Relaxed structures: KNaHg2Br6

One point defect at a time was put into KNaHg2Br6: Na vacancy; Br vacancy; Hg vacancy. The perfect cell has 40 atoms. Its lattice was held, and the atoms relaxed.

KNaHg2Br6 (R-3), relaxed in PBEsol (our DFT code):
{"group": "R-3", "cell": {"a": 7.109, "c": 23.816}, "sites": [["Br", "18f", 0.0055, 0.6548, 0.5667], ["Hg", "6c", 0, 0, 0.1703], ["K", "3a", 0, 0, 0], ["Na", "3b", 0, 0, 0.5]]}

KNaHg2Br6 (R-3), relaxed in SG4 (VASP):
{"group": "R-3", "cell": {"a": 7.147, "c": 24.145}, "sites": [["Br", "18f", 0.0061, 0.6535, 0.5657], ["Hg", "6c", 0, 0, 0.1703], ["K", "3a", 0, 0, 0], ["Na", "3b", 0, 0, 0.5]]}

A neutral Na vacancy in KNaHg2Br6 (R-3), 40-atom cell, relaxed in r2SCAN (our DFT code):
{"group": "R-3", "cell": {"a": 14.327, "c": 23.911}, "sites": [["Br", "18f", 0.0019, 0.6722, 0.432], ["Br", "18f", 0.0063, 0.1778, 0.4336], ["Br", "18f", 0.0067, 0.8377, 0.234], ["Br", "18f", 0.0091, 0.1659, 0.1013], ["Hg", "6c", 0, 0, 0.1732], ["Hg", "18f", 0.0062, 0.5029, 0.1708], ["K", "3a", 0, 0, 0], ["K", "9e", 0, 0.5, 0], ["Na", "9d", 0, 0.5, 0.5]]}

A neutral Na vacancy in KNaHg2Br6 (R-3), 40-atom cell, relaxed in PBEsol (our DFT code):
{"group": "R-3", "cell": {"a": 14.218, "c": 23.816}, "sites": [["Br", "18f", 0.0022, 0.6736, 0.4324], ["Br", "18f", 0.0055, 0.1785, 0.4338], ["Br", "18f", 0.0092, 0.1653, 0.1009], ["Br", "18f", 0.0093, 0.8396, 0.2329], ["Hg", "6c", 0, 0, 0.1714], ["Hg", "18f", 0.0057, 0.503, 0.1705], ["K", "3a", 0, 0, 0], ["K", "9e", 0, 0.5, 0], ["Na", "9d", 0, 0.5, 0.5]]}

A neutral Na vacancy in KNaHg2Br6 (R-3), 40-atom cell, relaxed in SG4 (VASP):
{"group": "R-3", "cell": {"a": 14.295, "c": 24.145}, "sites": [["Br", "18f", 0.0028, 0.6745, 0.4333], ["Br", "18f", 0.0057, 0.1813, 0.4345], ["Br", "18f", 0.0097, 0.84, 0.2322], ["Br", "18f", 0.0099, 0.1647, 0.102], ["Hg", "6c", 0, 0, 0.1719], ["Hg", "18f", 0.0052, 0.5025, 0.1705], ["K", "3a", 0, 0, 0], ["K", "9e", 0, 0.5, 0], ["Na", "9d", 0, 0.5, 0.5]]}

A neutral Br vacancy in KNaHg2Br6 (R-3), 40-atom cell, spin-polarized, relaxed in r2SCAN (our DFT code):
39
Lattice="-7.1637 4.136 -7.9703 0 8.272 7.9703 7.1637 4.136 -7.9703" pbc="T T T"
Hg 0.174 8.169 -11.87
Na 3.662 6.227 -11.786
Br -1.959 10.27 -10.542
Br -1.187 6.481 -10.447
Br 2.424 8.21 -10.032
K 0.198 15.631 -8.381
K 0.026 4.357 -7.914
Br 4.894 3.998 -6.171
Br 4.956 8.4 -5.955
Br -1.947 12.419 -5.769
Br 1.424 14.566 -5.633
Br 1.461 10.161 -5.535
Br 1.373 6.279 -5.443
Br -2.756 8.662 -5.396
Br -6.207 6.064 -5.305
Br -1.856 4.142 -5.178
Hg 3.961 6.118 -4.915
Hg 3.735 10.496 -4.242
Hg 0.045 12.422 -4.14
Na -0.207 8.321 -3.965
Hg -3.671 6.283 -3.685
Na 6.907 8.255 -3.695
Hg 0.041 4.335 -3.454
Hg -3.643 10.21 -3.428
Br 2.069 12.442 -2.47
Br -4.508 12.487 -2.486
Br -0.997 1.443 -2.418
Br 2.251 3.803 -2.345
Br -1.133 10.422 -2.2
Br 4.977 9.88 -2.104
Br -0.704 6.441 -1.837
Br -5.229 8.62 -1.806
K -3.536 6.379 -0.124
K 2.934 6.392 -0.049
Br 1.469 10.181 1.764
Br -2.437 8.372 2.194
Br 0.972 6.276 2.662
Hg 0.165 8.658 3.469
Na 3.694 10.369 3.617

A neutral Br vacancy in KNaHg2Br6 (R-3), 40-atom cell, spin-polarized, relaxed in PBEsol (our DFT code):
39
Lattice="-7.1092 4.1045 -7.9385 0 8.209 7.9385 7.1092 4.1045 -7.9385" pbc="T T T"
Hg 0.138 8.106 -11.781
Na 3.597 6.227 -11.749
Br -1.85 10.088 -10.612
Br -1.182 6.317 -10.411
Br 2.293 8.143 -9.981
K 0.184 15.601 -8.302
K 0.076 4.38 -7.866
Br 4.844 3.937 -6.152
Br 4.927 8.423 -5.901
Br -2.106 12.249 -5.654
Br 1.273 14.307 -5.562
Br -6.126 5.897 -5.394
Br -2.705 8.533 -5.421
Br 1.45 10.102 -5.381
Br 1.381 6.217 -5.349
Br -1.834 4.137 -5.17
Hg 3.992 6.128 -5.032
Hg 3.71 10.529 -4.065
Hg 0.014 12.291 -4.061
Na -0.231 8.233 -3.914
Na 6.963 8.152 -3.778
Hg -3.661 6.248 -3.655
Hg -3.585 10.258 -3.62
Hg 0.03 4.288 -3.42
Br -4.553 12.397 -2.489
Br -0.987 1.451 -2.448
Br 2.158 12.34 -2.387
Br 2.196 3.824 -2.228
Br -1.122 10.427 -2.241
Br 5.055 9.688 -2.077
Br -5.041 8.542 -1.966
Br -0.963 6.351 -1.904
K -3.664 6.327 -0.066
K 3.231 6.337 -0.012
Br 1.433 10.203 1.8
Br -2.418 8.294 2.219
Br 1.033 6.266 2.546
Hg 0.182 8.589 3.426
Na 3.611 10.355 3.669

A neutral Hg vacancy in KNaHg2Br6 (R-3), 40-atom cell, spin-polarized, relaxed in r2SCAN (our DFT code):
{"group": "R3", "cell": {"a": 14.327, "c": 23.911}, "sites": [["Br", "9b", 0.001, 0.6478, 0.765], ["Br", "9b", 0.0019, 0.3537, 0.9003], ["Br", "9b", 0.0079, 0.842, 0.5643], ["Br", "9b", 0.0143, 0.1848, 0.4319], ["Br", "9b", 0.1483, 0.6811, 0.5781], ["Br", "9b", 0.1625, 0.1625, 0.2331], ["Br", "9b", 0.1656, 0.0113, 0.0949], ["Br", "9b", 0.1784, 0.0323, 0.7755], ["Hg", "3a", 0, 0, 0.1673], ["Hg", "9b", 0.0031, 0.5051, 0.1731], ["Hg", "9b", 0.0172, 0.5021, 0.8265], ["K", "3a", 0, 0, 0.9894], ["K", "9b", 0.1502, 0.8138, 0.3319], ["Na", "3a", 0, 0, 0.4901], ["Na", "9b", 0.011, 0.507, 0.5]]}

A neutral Hg vacancy in KNaHg2Br6 (R-3), 40-atom cell, spin-polarized, relaxed in PBEsol (our DFT code):
{"group": "R3", "cell": {"a": 14.218, "c": 23.816}, "sites": [["Br", "9b", 0.0001, 0.6494, 0.765], ["Br", "9b", 0.0038, 0.8386, 0.2323], ["Br", "9b", 0.0149, 0.1926, 0.4309], ["Br", "9b", 0.0173, 0.3352, 0.2338], ["Br", "9b", 0.1418, 0.6824, 0.5821], ["Br", "9b", 0.1599, 0.1595, 0.5598], ["Br", "9b", 0.1648, 0.0099, 0.0967], ["Br", "9b", 0.1709, 0.0364, 0.7779], ["Hg", "3a", 0, 0, 0.1678], ["Hg", "9b", 0.0031, 0.5069, 0.1735], ["Hg", "9b", 0.0145, 0.5005, 0.8267], ["K", "3a", 0, 0, 0.9879], ["K", "9b", 0.153, 0.8112, 0.3314], ["Na", "3a", 0, 0, 0.4821], ["Na", "9b", 0.0148, 0.509, 0.5006]]}
